Relaxed structures: MnCo3

Films of MnCo3 with (110) faces were cut to different thicknesses. Each has the bulk's composition, and bare surfaces. Indices refer to the conventional cell of the ordered crystal (Pmmm). On the cubic axes of the simpler crystal in which Mn and Co aren't told apart, (110) is of the type {111}. The in-plane lattice was held at the bulk's, and all atoms relaxed.

The (110) surface of MnCo3 (Pmmm), 4.0 Å film, spin-polarized, relaxed in PBE (VASP) (doubtful: the cells may differ in a second way, such as a distortion that only some of them made, so their differences needn't come from the stated change):
8
Lattice="4.9785 0 0 0 4.2605 0 0 0 15.0214" pbc="T T F"
Mn 0 3.139 5.904
Co 2.489 3.139 6.371
Co 1.213 1.009 6.701
Co 3.765 1.009 6.701
Co 1.213 3.139 8.321
Co 3.765 3.139 8.321
Co 2.489 1.008 8.651
Mn 0 1.008 9.117

The (110) surface of MnCo3 (Pmmm), 6.1 Å film, spin-polarized, relaxed in PBE (VASP):
12
Lattice="4.9785 0 0 0 4.2605 0 0 0 17.0428" pbc="T T F"
Mn 0 2.791 6.065
Co 1.261 0.648 6.496
Co 3.718 0.648 6.496
Co 2.489 2.815 6.585
Mn 0 1.345 8.521
Co 2.489 1.345 8.521
Co 1.227 3.475 8.521
Co 3.752 3.475 8.521
Co 1.261 2.042 10.547
Co 3.718 2.042 10.547
Co 2.489 4.135 10.458
Mn 0 4.159 10.978

The (110) surface of MnCo3 (Pmmm), 8.1 Å film, spin-polarized, relaxed in PBE (VASP):
16
Lattice="4.9785 0 0 0 4.2605 0 0 0 19.0641" pbc="T T F"
Mn 0 2.76 6.018
Co 1.265 0.616 6.479
Co 3.714 0.616 6.479
Co 2.489 2.759 6.544
Mn 0 1.379 8.468
Co 1.248 3.468 8.459
Co 3.731 3.468 8.459
Co 2.489 1.338 8.555
Co 2.489 4.155 10.509
Co 1.248 2.025 10.606
Co 3.731 2.025 10.606
Mn 0 4.113 10.596
Co 2.489 2.733 12.521
Co 1.265 0.616 12.585
Co 3.714 0.616 12.585
Mn 0 2.733 13.046
